Relaxed structures: WMoO6

In WMoO6, every O atom was replaced by S or Se. Each began in the structure of WMoO6, and the atoms and the lattice relaxed within its symmetry.

WMoS6 (P4mm), unstable to distortion according to a learned potential, relaxed in PBE (GPAW):
{"group": "P4mm", "cell": {"a": 6.355, "c": 6.525}, "sites": [["Mo", "1b", 0.5, 0.5, 0.9082], ["S", "1a", 0, 0, 0.4195], ["S", "1b", 0.5, 0.5, 0.5841], ["S", "4d", 0.249, 0.249, 0.9988], ["W", "1a", 0, 0, 0.0931]]}

WMoSe6 (P4mm), unstable to distortion according to a learned potential, relaxed in PBE (GPAW):
{"group": "P4mm", "cell": {"a": 6.687, "c": 6.729}, "sites": [["Mo", "1b", 0.5, 0.5, 0.904], ["Se", "1a", 0, 0, 0.434], ["Se", "1b", 0.5, 0.5, 0.5688], ["Se", "4d", 0.2489, 0.2489, 0.999], ["W", "1a", 0, 0, 0.0972]]}
